Relaxed structures: Pb3ZrTi2O9

Biaxial strain was applied to Pb3ZrTi2O9 in the (001) plane. Positive strain is tensile. Indices refer to the conventional cell of the ordered crystal (Pmm2). On the tetragonal axes of the simpler crystal in which Ti and Zr aren't told apart, (001) is of the type {001}. The atoms and the rest of the lattice relaxed, so that the only stress is the imposed one.

Pb3ZrTi2O9 (Pmm2), -1% biaxial strain in the (001) plane, relaxed in PBEsol:
{"group": "Pmm2", "cell": {"a": 3.918, "b": 11.652, "c": 4.387}, "sites": [["O", "1b", 0, 0.5, 0.4703], ["O", "1c", 0.5, 0, 0.483], ["O", "1d", 0.5, 0.5, 0.0262], ["O", "2g", 0, 0.1626, 0.4947], ["O", "2h", 0.5, 0.1629, 0.9869], ["O", "2h", 0.5, 0.3235, 0.4873], ["Pb", "1a", 0, 0, 0.1331], ["Pb", "2g", 0, 0.3255, 0.1321], ["Ti", "2h", 0.5, 0.1622, 0.5875], ["Zr", "1d", 0.5, 0.5, 0.5812]]}

Pb3ZrTi2O9 (Pmm2), -0.5% biaxial strain in the (001) plane, relaxed in PBEsol:
{"group": "Pmm2", "cell": {"a": 3.938, "b": 11.711, "c": 4.335}, "sites": [["O", "1b", 0, 0.5, 0.4722], ["O", "1c", 0.5, 0, 0.4845], ["O", "1d", 0.5, 0.5, 0.028], ["O", "2g", 0, 0.1625, 0.4954], ["O", "2h", 0.5, 0.1629, 0.9897], ["O", "2h", 0.5, 0.3233, 0.4888], ["Pb", "1a", 0, 0, 0.1311], ["Pb", "2g", 0, 0.3252, 0.1299], ["Ti", "2h", 0.5, 0.1622, 0.5852], ["Zr", "1d", 0.5, 0.5, 0.5768]]}

Pb3ZrTi2O9 (Pmm2), +0.5% biaxial strain in the (001) plane, relaxed in PBEsol:
{"group": "Pmm2", "cell": {"a": 3.977, "b": 11.828, "c": 4.251}, "sites": [["O", "1b", 0, 0.5, 0.4764], ["O", "1c", 0.5, 0, 0.4873], ["O", "1d", 0.5, 0.5, 0.03], ["O", "2g", 0, 0.1625, 0.4966], ["O", "2h", 0.5, 0.1628, 0.9941], ["O", "2h", 0.5, 0.323, 0.4912], ["Pb", "1a", 0, 0, 0.1286], ["Pb", "2g", 0, 0.3246, 0.1271], ["Ti", "2h", 0.5, 0.1622, 0.5808], ["Zr", "1d", 0.5, 0.5, 0.5685]]}

Pb3ZrTi2O9 (Pmm2), +1% biaxial strain in the (001) plane, relaxed in PBEsol:
{"group": "Pmm2", "cell": {"a": 3.997, "b": 11.887, "c": 4.216}, "sites": [["O", "1b", 0, 0.5, 0.4786], ["O", "1c", 0.5, 0, 0.4883], ["O", "1d", 0.5, 0.5, 0.0305], ["O", "2g", 0, 0.1625, 0.497], ["O", "2h", 0.5, 0.1627, 0.9958], ["O", "2h", 0.5, 0.3229, 0.4922], ["Pb", "1a", 0, 0, 0.1279], ["Pb", "2g", 0, 0.3243, 0.1264], ["Ti", "2h", 0.5, 0.1622, 0.5789], ["Zr", "1d", 0.5, 0.5, 0.5648]]}

Pb3ZrTi2O9 (Pmm2), +1% biaxial strain in the (001) plane, other dimensions held, relaxed in PBEsol:
{"group": "Pmm2", "cell": {"a": 3.997, "b": 11.887, "c": 4.29}, "sites": [["O", "1b", 0, 0.5, 0.4773], ["O", "1c", 0.5, 0, 0.4861], ["O", "1d", 0.5, 0.5, 0.0268], ["O", "2g", 0, 0.1625, 0.4946], ["O", "2h", 0.5, 0.1629, 0.9891], ["O", "2h", 0.5, 0.3231, 0.4901], ["Pb", "1a", 0, 0, 0.1347], ["Pb", "2g", 0, 0.3247, 0.1329], ["Ti", "2h", 0.5, 0.1623, 0.5814], ["Zr", "1d", 0.5, 0.5, 0.5696]]}
